Crystal record: Al2AsNO8 (P222)

Al2AsNO8 was derived from Al2BiPO8 (P222; itself made from AlPS4 by substitution) by replacing Bi by As, then replacing P by N.

VASP relaxed the cell in PBE+D3(BJ), with PBE PAW potentials (N, O, Al, As), a 520 eV cutoff, Gaussian smearing of 0.02 eV. That geometry also served for the hybrid HSE06@PBE (GPAW) and r2SCAN (VASP). A copy was also relaxed with the machine-learned potential SevenNet-0+D3(BJ).

Computing times, on virtual CPUs of a shared server
Method | k-points | One run
PBE+D3(BJ) (VASP) | 6×6×4 | not given
r2SCAN (VASP) | 6×6×4 | not given
HSE06@PBE (GPAW) | 3×3×2 | 2.8 min on 2 CPUs
SevenNet-0+D3(BJ) | n/a | under 1 s on 1 CPU
One run is the wall time to compute the 12-atom cell from scratch, at fixed geometry with those k-points, plus any analysis of its bands, orbitals and charges, which differs between methods.

A machine-learned potential finds that this structure, once disturbed, distorts and gains at least 99 meV per atom.

data_Al2AsNO8
_symmetry_space_group_name_H-M 'P222'
_symmetry_Int_Tables_number 16
_cell_length_a 4.536
_cell_length_b 5.057
_cell_length_c 7.538
_cell_angle_alpha 90
_cell_angle_beta 90
_cell_angle_gamma 90
loop_
_atom_site_label
_atom_site_fract_x
_atom_site_fract_y
_atom_site_fract_z
O1 0.689 0.1588 0.1025
O2 0.1896 0.2399 0.379
Al1 0 0 0
Al2 0 0.5 0.5
N1 0.5 0 0
As1 0 0 0.5

As has 4 O at 1.74 Å.

Band gap (eV): PBE+D3(BJ) gives 2.79, HSE06@PBE gives 4.79, r2SCAN gives 3.38
Formation energy (eV/atom): PBE+D3(BJ) gives −1.267, SevenNet-0+D3(BJ) gives −1.296
Volume per atom (Å³): PBE+D3(BJ) gives 14.41, SevenNet-0+D3(BJ) gives 14.53
Harmonic-mean electron mass (m_e): PBE+D3(BJ) gives 0.692

In PBE+D3(BJ) the gap is indirect; the valence edge is mainly O p; the conduction edge is mainly O p, As s and O s.

At 0 K, SevenNet-0+D3(BJ) finds almost no stiffness against one strain.